Pt2NiCuAl6 (P3m1)

The starting structure is that of Pt2Al3 (P-3m1), with 1/4 of the Pt replaced by Ni and 1/4 of the Pt replaced by Cu in one ordered arrangement.

We optimised the atoms and lattice with plane-wave r2SCAN in our DFT code, keeping the symmetry. For comparison we relaxed it with PBEsol (our DFT code) and the machine-learned potential SevenNet-0.

Computing times, on virtual CPUs of a shared Intel Xeon server
Method | k-points | One run
r2SCAN (our DFT code) | 9×9×3 | 73 s on 4 CPUs
r2SCAN (VASP) | 9×9×3 | not given
PBEsol (our DFT code) | 9×9×3 | 79 s on 2 CPUs
r2SCAN (our DFT code, second run) | 9×9×3 | 2.4 min on 1 CPU
HSE06 (our DFT code) | 9×9×3 | 3.6 min on 16 CPUs
HSE03 (our DFT code) | 9×9×3 | 2.7 min on 16 CPUs
SevenNet-0 | n/a | 1 s on 1 CPU
One run is the wall time to compute the 10-atom cell from scratch, at fixed geometry with those k-points, plus any analysis of its bands, orbitals and charges, which differs between methods.

The properties listed below are for a state with no moment on Ni. The density of states is a broadened average over interpolated bands, and can be 20% or more from the value at the Fermi level itself.

Trigonal, P3m1 (No. 156), with a = 4.156 Å, c = 10.083 Å
Al 1a (0, 0, 0.0056), 1b (1/3, 2/3, 0.3266), 1c (2/3, 1/3, 0.1762), 1a (0, 0, 0.5105), 1b (1/3, 2/3, 0.8142), 1c (2/3, 1/3, 0.6748)
Ni 1b (1/3, 2/3, 0.5789)
Cu 1c (2/3, 1/3, 0.9180)
Pt 1b (1/3, 2/3, 0.0716), 1c (2/3, 1/3, 0.4236)

Property | r2SCAN | PBEsol | SevenNet-0
Formation energy (eV/atom) | −0.773 | −0.716 | −0.730
Volume per atom (Å³) | 15.09 | 15.02 | 15.41
Bulk modulus (GPa) | n/a | n/a | 133
Density of states at E_F (states/eV per atom) | 0.19 | 0.20 | n/a
Highest phonon at Γ (cm⁻¹) | n/a | 378 | 318

It has no band gap in r2SCAN. It has none in HSE06 or HSE03 either. The force field EAM disagrees on the bulk modulus, giving 87 GPa.

At 0 K, PBEsol finds no imaginary vibration at the zone centre.